Relaxed structures: WRuNi2

In WRuNi2, a fraction x of the Ni atoms was replaced by Cu. Every composition used one cell of 8 atoms with 4 of these sites, and the atoms and the lattice relaxed.

WRuNi2 (P4/mmm), relaxed in PBEsol:
{"group": "P4/mmm", "cell": {"a": 3.624, "c": 3.765}, "sites": [["Ni", "2e", 0, 0.5, 0.5], ["Ru", "1c", 0.5, 0.5, 0], ["W", "1a", 0, 0, 0]]}

WRuNi2 (P4/mmm), relaxed in HSEsol:
{"group": "P4/mmm", "cell": {"a": 3.588, "c": 3.751}, "sites": [["Ni", "2e", 0, 0.5, 0.5], ["Ru", "1c", 0.5, 0.5, 0], ["W", "1a", 0, 0, 0]]}

WRuNi2 (P4/mmm), relaxed in HSE06:
{"group": "P4/mmm", "cell": {"a": 3.612, "c": 3.786}, "sites": [["Ni", "2e", 0, 0.5, 0.5], ["Ru", "1c", 0.5, 0.5, 0], ["W", "1a", 0, 0, 0]]}

W2Ru2CuNi3 (Fmmm), relaxed in PBEsol:
{"group": "Fmmm", "cell": {"a": 7.161, "b": 7.309, "c": 7.656}, "sites": [["Cu", "4b", 0, 0, 0.5], ["Ni", "4a", 0, 0, 0], ["Ni", "8e", 0.25, 0.25, 0], ["Ru", "8d", 0.25, 0, 0.25], ["W", "8c", 0, 0.25, 0.25]]}

W2Ru2CuNi3 (Fmmm), relaxed in HSE06:
{"group": "Fmmm", "cell": {"a": 7.112, "b": 7.277, "c": 7.765}, "sites": [["Cu", "4b", 0, 0, 0.5], ["Ni", "4a", 0, 0, 0], ["Ni", "8e", 0.25, 0.25, 0], ["Ru", "8d", 0.25, 0, 0.25], ["W", "8c", 0, 0.25, 0.25]]}

WRuCuNi (Pmmm), relaxed in r2SCAN:
{"group": "Pmmm", "cell": {"a": 3.533, "b": 3.712, "c": 3.91}, "sites": [["Cu", "1g", 0, 0.5, 0.5], ["Ni", "1d", 0.5, 0, 0.5], ["Ru", "1f", 0.5, 0.5, 0], ["W", "1a", 0, 0, 0]]}

WRuCuNi (Pmmm), relaxed in PBEsol:
{"group": "Pmmm", "cell": {"a": 3.537, "b": 3.693, "c": 3.881}, "sites": [["Cu", "1g", 0, 0.5, 0.5], ["Ni", "1d", 0.5, 0, 0.5], ["Ru", "1f", 0.5, 0.5, 0], ["W", "1a", 0, 0, 0]]}

WRuCuNi (Pmmm), relaxed in HSEsol:
{"group": "Pmmm", "cell": {"a": 3.473, "b": 3.667, "c": 3.912}, "sites": [["Cu", "1g", 0, 0.5, 0.5], ["Ni", "1d", 0.5, 0, 0.5], ["Ru", "1f", 0.5, 0.5, 0], ["W", "1a", 0, 0, 0]]}

WRuCuNi (Pmmm), relaxed in HSE06:
{"group": "Pmmm", "cell": {"a": 3.489, "b": 3.699, "c": 3.956}, "sites": [["Cu", "1g", 0, 0.5, 0.5], ["Ni", "1d", 0.5, 0, 0.5], ["Ru", "1f", 0.5, 0.5, 0], ["W", "1a", 0, 0, 0]]}

W2Ru2Cu3Ni (Fmmm), relaxed in PBEsol:
{"group": "Fmmm", "cell": {"a": 7.126, "b": 7.31, "c": 7.891}, "sites": [["Cu", "4a", 0, 0, 0], ["Cu", "8e", 0.25, 0.25, 0], ["Ni", "4b", 0, 0, 0.5], ["Ru", "8c", 0, 0.25, 0.25], ["W", "8d", 0.25, 0, 0.25]]}

W2Ru2Cu3Ni (Fmmm), relaxed in HSE06:
{"group": "Fmmm", "cell": {"a": 7.014, "b": 7.315, "c": 8.111}, "sites": [["Cu", "4a", 0, 0, 0], ["Cu", "8e", 0.25, 0.25, 0], ["Ni", "4b", 0, 0, 0.5], ["Ru", "8c", 0, 0.25, 0.25], ["W", "8d", 0.25, 0, 0.25]]}

WRuCu2 (P4/mmm), relaxed in r2SCAN:
{"group": "P4/mmm", "cell": {"a": 3.621, "c": 4.025}, "sites": [["Cu", "2e", 0, 0.5, 0.5], ["Ru", "1c", 0.5, 0.5, 0], ["W", "1a", 0, 0, 0]]}

WRuCu2 (P4/mmm), relaxed in PBEsol:
{"group": "P4/mmm", "cell": {"a": 3.618, "c": 3.979}, "sites": [["Cu", "2e", 0, 0.5, 0.5], ["Ru", "1c", 0.5, 0.5, 0], ["W", "1a", 0, 0, 0]]}

WRuCu2 (P4/mmm), relaxed in HSE06:
{"group": "P4/mmm", "cell": {"a": 3.585, "c": 4.125}, "sites": [["Cu", "2e", 0, 0.5, 0.5], ["Ru", "1c", 0.5, 0.5, 0], ["W", "1a", 0, 0, 0]]}
